Relaxed structures: SnSiS2Se2

Biaxial strain was applied to a sheet of SnSiS2Se2 in its plane. Positive strain is tensile. Only the atoms relaxed in the strained cells.

A sheet of SnSiS2Se2, relaxed in LDA (SIESTA):
6
Lattice="6.1854 0 0 0 3.5405 0 0 0 15.9336" pbc="T T F"
Se 2.944 0 6.486
Se 0.108 1.77 6.514
Si 1.02 0 8.022
Sn 4.13 1.77 8.054
S 1.904 1.77 9.375
S 5.357 0 9.451

A sheet of SnSiS2Se2, +1.5% biaxial strain in its plane, relaxed in r2SCAN (VASP):
6
Lattice="6.3248 0 0 0 3.6241 0 0 0 15.9336" pbc="T T F"
Se 3.012 0 6.523
Se 0.111 1.812 6.547
Si 1.041 0 8.026
Sn 4.223 1.812 8.045
S 1.962 1.812 9.35
S 5.462 0 9.411

A sheet of SnSiS2Se2, +1.5% biaxial strain in its plane, relaxed in PBEsol (GPAW):
6
Lattice="6.2748 0 0 0 3.5943 0 0 0 15.9336" pbc="T T F"
Se 2.98 0 6.513
Se 0.12 1.797 6.535
Si 1.034 0 8.026
Sn 4.191 1.797 8.045
S 5.426 0 9.423
S 1.937 1.797 9.359

A sheet of SnSiS2Se2, +1.5% biaxial strain in its plane, relaxed in LDA (SIESTA):
6
Lattice="6.2785 0 0 0 3.5936 0 0 0 15.9336" pbc="T T F"
Se 2.986 0 6.505
Se 0.115 1.797 6.525
Si 1.034 0 8.024
Sn 4.194 1.797 8.05
S 5.438 0 9.432
S 1.93 1.797 9.364

A sheet of SnSiS2Se2, +3% biaxial strain in its plane, relaxed in r2SCAN (VASP):
6
Lattice="6.4183 0 0 0 3.6776 0 0 0 15.9336" pbc="T T F"
Se 3.054 0 6.543
Se 0.116 1.839 6.558
Si 1.055 0 8.028
Sn 4.287 1.839 8.041
S 1.991 1.839 9.339
S 5.543 0 9.392

A sheet of SnSiS2Se2, +3% biaxial strain in its plane, relaxed in PBEsol (GPAW):
6
Lattice="6.3675 0 0 0 3.6474 0 0 0 15.9336" pbc="T T F"
Se 3.022 0 6.534
Se 0.125 1.824 6.547
Si 1.049 0 8.028
Sn 4.254 1.824 8.042
S 1.964 1.824 9.347
S 5.505 0 9.403

A sheet of SnSiS2Se2, +3% biaxial strain in its plane, relaxed in LDA (SIESTA):
6
Lattice="6.3713 0 0 0 3.6467 0 0 0 15.9336" pbc="T T F"
Se 3.028 0 6.525
Se 0.12 1.823 6.537
Si 1.048 0 8.027
Sn 4.258 1.823 8.047
S 5.518 0 9.413
S 1.956 1.823 9.353

A sheet of SnSiS2Se2, +6% biaxial strain in its plane, relaxed in r2SCAN (VASP):
6
Lattice="6.6052 0 0 0 3.7847 0 0 0 15.9336" pbc="T T F"
Se 3.141 0 6.585
Se 0.124 1.892 6.582
Si 1.082 0 8.033
Sn 4.417 1.892 8.034
S 2.045 1.892 9.315
S 5.704 0 9.353

A sheet of SnSiS2Se2, +6% biaxial strain in its plane, relaxed in PBEsol (GPAW):
6
Lattice="6.553 0 0 0 3.7536 0 0 0 15.9336" pbc="T T F"
Se 3.107 0 6.579
Se 0.135 1.877 6.575
Si 1.076 0 8.033
Sn 4.383 1.877 8.034
S 2.017 1.877 9.32
S 5.665 0 9.361

A sheet of SnSiS2Se2, +6% biaxial strain in its plane, relaxed in LDA (SIESTA):
6
Lattice="6.5569 0 0 0 3.7529 0 0 0 15.9336" pbc="T T F"
Se 3.112 0 6.569
Se 0.131 1.876 6.562
Si 1.075 0 8.031
Sn 4.388 1.876 8.039
S 2.007 1.876 9.327
S 5.68 0 9.373
